Relaxed structures: Hf2ZrRh

In Hf2ZrRh, every Hf atom was replaced by Ti or Lu. Each began in the structure of Hf2ZrRh, and the atoms and the lattice relaxed within its symmetry.

Hf2ZrRh (P4/mmm), relaxed in vdW-DF3-opt2 (Quantum ESPRESSO):
{"group": "P4/mmm", "cell": {"a": 3.264, "c": 7.261}, "sites": [["Hf", "2g", 0, 0, 0.2811], ["Rh", "1d", 0.5, 0.5, 0.5], ["Zr", "1c", 0.5, 0.5, 0]]}

Ti2ZrRh (P4/mmm), relaxed in PBEsol (our DFT code):
{"group": "P4/mmm", "cell": {"a": 3.102, "c": 6.937}, "sites": [["Rh", "1d", 0.5, 0.5, 0.5], ["Ti", "2g", 0, 0, 0.282], ["Zr", "1c", 0.5, 0.5, 0]]}

Ti2ZrRh (P4/mmm), relaxed in vdW-DF3-opt2 (Quantum ESPRESSO):
{"group": "P4/mmm", "cell": {"a": 3.117, "c": 6.967}, "sites": [["Rh", "1d", 0.5, 0.5, 0.5], ["Ti", "2g", 0, 0, 0.2819], ["Zr", "1c", 0.5, 0.5, 0]]}

Ti2ZrRh (P4/mmm), relaxed in HSE06 (our DFT code):
{"group": "P4/mmm", "cell": {"a": 3.1, "c": 7.117}, "sites": [["Rh", "1d", 0.5, 0.5, 0.5], ["Ti", "2g", 0, 0, 0.2841], ["Zr", "1c", 0.5, 0.5, 0]]}

Lu2ZrRh (P4/mmm), relaxed in PBEsol (our DFT code):
{"group": "P4/mmm", "cell": {"a": 3.34, "c": 7.696}, "sites": [["Lu", "2g", 0, 0, 0.2913], ["Rh", "1d", 0.5, 0.5, 0.5], ["Zr", "1c", 0.5, 0.5, 0]]}

Lu2ZrRh (P4/mmm), relaxed in HSE06 (our DFT code):
{"group": "P4/mmm", "cell": {"a": 3.377, "c": 7.927}, "sites": [["Lu", "2g", 0, 0, 0.2937], ["Rh", "1d", 0.5, 0.5, 0.5], ["Zr", "1c", 0.5, 0.5, 0]]}

Lu2ZrRh (P4/mmm), held on the lattice of Hf2ZrRh, relaxed in r2SCAN (our DFT code):
{"group": "P4/mmm", "cell": {"a": 3.279, "c": 7.353}, "sites": [["Lu", "2g", 0, 0, 0.2859], ["Rh", "1d", 0.5, 0.5, 0.5], ["Zr", "1c", 0.5, 0.5, 0]]}

Lu2ZrRh (P4/mmm), held on the lattice of Hf2ZrRh, relaxed in PBEsol (our DFT code):
{"group": "P4/mmm", "cell": {"a": 3.255, "c": 7.243}, "sites": [["Lu", "2g", 0, 0, 0.2836], ["Rh", "1d", 0.5, 0.5, 0.5], ["Zr", "1c", 0.5, 0.5, 0]]}

Lu2ZrRh (P4/mmm), held on the lattice of Hf2ZrRh, relaxed in HSE06 (our DFT code):
{"group": "P4/mmm", "cell": {"a": 3.274, "c": 7.413}, "sites": [["Lu", "2g", 0, 0, 0.2864], ["Rh", "1d", 0.5, 0.5, 0.5], ["Zr", "1c", 0.5, 0.5, 0]]}
